Relaxed structures: VIrCo

In VIrCo, one Co atom in 12 was replaced by Ru or Pt. All runs used one cell of 36 atoms, in which the atoms and the lattice relaxed.

VIrCo (P63/mmc), relaxed in PBEsol (our DFT code):
{"group": "P6_3/mmc", "cell": {"a": 4.025, "c": 5.201}, "sites": [["Co", "2c", "1/3", "2/3", 0.25], ["Ir", "2a", 0, 0, 0], ["V", "2d", "1/3", "2/3", 0.75]]}

VIrCo (P63/mmc), relaxed in vdW-DF3-opt1 (Quantum ESPRESSO):
{"group": "P6_3/mmc", "cell": {"a": 4.031, "c": 5.221}, "sites": [["Co", "2d", "1/3", "2/3", 0.75], ["Ir", "2a", 0, 0, 0], ["V", "2c", "1/3", "2/3", 0.25]]}

VIrCo (P63/mmc), relaxed in r2SCAN+SOC (our DFT code):
{"group": "P6_3/mmc", "cell": {"a": 4.04, "c": 5.219}, "sites": [["Co", "2c", "1/3", "2/3", 0.25], ["Ir", "2a", 0, 0, 0], ["V", "2d", "1/3", "2/3", 0.75]]}

VIrCo (P63/mmc), relaxed in HSE06 (our DFT code):
{"group": "P6_3/mmc", "cell": {"a": 4.009, "c": 5.207}, "sites": [["Co", "2d", "1/3", "2/3", 0.75], ["Ir", "2a", 0, 0, 0], ["V", "2c", "1/3", "2/3", 0.25]]}

Ru substituting for Co in VIrCo (P63/mmc), 1 in 12, relaxed in r2SCAN (our DFT code):
{"group": "P-62m", "cell": {"a": 7.022, "c": 10.468}, "sites": [["Co", "1a", 0, 0, 0], ["Co", "2c", "1/3", "2/3", 0], ["Co", "2d", "1/3", "2/3", 0.5], ["Co", "6i", 0, 0.3317, 0.2492], ["Ir", "6i", 0, 0.6638, 0.3738], ["Ir", "6i", 0, 0.6648, 0.1247], ["Ru", "1b", 0, 0, 0.5], ["V", "2e", 0, 0, 0.2448], ["V", "3f", 0, 0.3323, 0], ["V", "3g", 0, 0.3405, 0.5], ["V", "4h", "1/3", "2/3", 0.2497]]}

Ru substituting for Co in VIrCo (P63/mmc), 1 in 12, relaxed in PBEsol (our DFT code):
{"group": "P-62m", "cell": {"a": 6.999, "c": 10.42}, "sites": [["Co", "1a", 0, 0, 0], ["Co", "2c", "1/3", "2/3", 0], ["Co", "2d", "1/3", "2/3", 0.5], ["Co", "6i", 0, 0.6679, 0.2492], ["Ir", "6i", 0, 0.3351, 0.1247], ["Ir", "6i", 0, 0.3357, 0.3739], ["Ru", "1b", 0, 0, 0.5], ["V", "2e", 0, 0, 0.2452], ["V", "3f", 0, 0.6677, 0], ["V", "3g", 0, 0.6594, 0.5], ["V", "4h", "1/3", "2/3", 0.2497]]}

Ru substituting for Co in VIrCo (P63/mmc), 1 in 12, relaxed in vdW-DF3-opt1 (Quantum ESPRESSO):
{"group": "P-62m", "cell": {"a": 7.011, "c": 10.461}, "sites": [["Co", "1b", 0, 0, 0.5], ["Co", "2c", "1/3", "2/3", 0], ["Co", "2d", "1/3", "2/3", 0.5], ["Co", "6i", 0, 0.6681, 0.2508], ["Ir", "6i", 0, 0.3352, 0.3753], ["Ir", "6i", 0, 0.3359, 0.1262], ["Ru", "1a", 0, 0, 0], ["V", "2e", 0, 0, 0.255], ["V", "3f", 0, 0.6592, 0], ["V", "3g", 0, 0.6677, 0.5], ["V", "4h", "1/3", "2/3", 0.2503]]}

Ru substituting for Co in VIrCo (P63/mmc), 1 in 12, relaxed in HSE06 (our DFT code):
{"group": "P-62m", "cell": {"a": 6.971, "c": 10.438}, "sites": [["Co", "1a", 0, 0, 0], ["Co", "2c", "1/3", "2/3", 0], ["Co", "2d", "1/3", "2/3", 0.5], ["Co", "6i", 0, 0.6687, 0.249], ["Ir", "6i", 0, 0.3355, 0.1248], ["Ir", "6i", 0, 0.336, 0.3738], ["Ru", "1b", 0, 0, 0.5], ["V", "2e", 0, 0, 0.2452], ["V", "3f", 0, 0.6678, 0], ["V", "3g", 0, 0.6593, 0.5], ["V", "4h", "1/3", "2/3", 0.2493]]}

Pt substituting for Co in VIrCo (P63/mmc), 1 in 12, relaxed in r2SCAN (our DFT code):
{"group": "P-62m", "cell": {"a": 7.035, "c": 10.478}, "sites": [["Co", "1b", 0, 0, 0.5], ["Co", "2c", "1/3", "2/3", 0], ["Co", "2d", "1/3", "2/3", 0.5], ["Co", "6i", 0, 0.3321, 0.2509], ["Ir", "6i", 0, 0.6606, 0.1268], ["Ir", "6i", 0, 0.6655, 0.3754], ["Pt", "1a", 0, 0, 0], ["V", "2e", 0, 0, 0.2591], ["V", "3f", 0, 0.3479, 0], ["V", "3g", 0, 0.333, 0.5], ["V", "4h", "1/3", "2/3", 0.2516]]}

Pt substituting for Co in VIrCo (P63/mmc), 1 in 12, relaxed in PBEsol (our DFT code):
{"group": "P-62m", "cell": {"a": 7.01, "c": 10.434}, "sites": [["Co", "1b", 0, 0, 0.5], ["Co", "2c", "1/3", "2/3", 0], ["Co", "2d", "1/3", "2/3", 0.5], ["Co", "6i", 0, 0.3322, 0.2509], ["Ir", "6i", 0, 0.6612, 0.1269], ["Ir", "6i", 0, 0.6656, 0.3755], ["Pt", "1a", 0, 0, 0], ["V", "2e", 0, 0, 0.2585], ["V", "3f", 0, 0.3478, 0], ["V", "3g", 0, 0.333, 0.5], ["V", "4h", "1/3", "2/3", 0.2515]]}

Pt substituting for Co in VIrCo (P63/mmc), 1 in 12, relaxed in vdW-DF3-opt1 (Quantum ESPRESSO):
{"group": "P-62m", "cell": {"a": 7.023, "c": 10.476}, "sites": [["Co", "1b", 0, 0, 0.5], ["Co", "2c", "1/3", "2/3", 0], ["Co", "2d", "1/3", "2/3", 0.5], ["Co", "6i", 0, 0.3319, 0.2509], ["Ir", "6i", 0, 0.6606, 0.127], ["Ir", "6i", 0, 0.6654, 0.3755], ["Pt", "1a", 0, 0, 0], ["V", "2e", 0, 0, 0.2586], ["V", "3f", 0, 0.348, 0], ["V", "3g", 0, 0.333, 0.5], ["V", "4h", "1/3", "2/3", 0.2516]]}

Pt substituting for Co in VIrCo (P63/mmc), 1 in 12, relaxed in r2SCAN+SOC (our DFT code):
{"group": "P-62m", "cell": {"a": 7.039, "c": 10.467}, "sites": [["Co", "1a", 0, 0, 0], ["Co", "2c", "1/3", "2/3", 0], ["Co", "2d", "1/3", "2/3", 0.5], ["Co", "6i", 0, 0.6677, 0.2491], ["Ir", "6i", 0, 0.3345, 0.1246], ["Ir", "6i", 0, 0.3391, 0.3732], ["Pt", "1b", 0, 0, 0.5], ["V", "2e", 0, 0, 0.2408], ["V", "3f", 0, 0.667, 0], ["V", "3g", 0, 0.6522, 0.5], ["V", "4h", "1/3", "2/3", 0.2485]]}

Pt substituting for Co in VIrCo (P63/mmc), 1 in 12, relaxed in HSE06 (our DFT code):
{"group": "P-62m", "cell": {"a": 6.988, "c": 10.434}, "sites": [["Co", "1a", 0, 0, 0], ["Co", "2c", "1/3", "2/3", 0], ["Co", "2d", "1/3", "2/3", 0.5], ["Co", "6i", 0, 0.3323, 0.249], ["Ir", "6i", 0, 0.6604, 0.373], ["Ir", "6i", 0, 0.6652, 0.1246], ["Pt", "1b", 0, 0, 0.5], ["V", "2e", 0, 0, 0.2403], ["V", "3f", 0, 0.3329, 0], ["V", "3g", 0, 0.3491, 0.5], ["V", "4h", "1/3", "2/3", 0.2485]]}
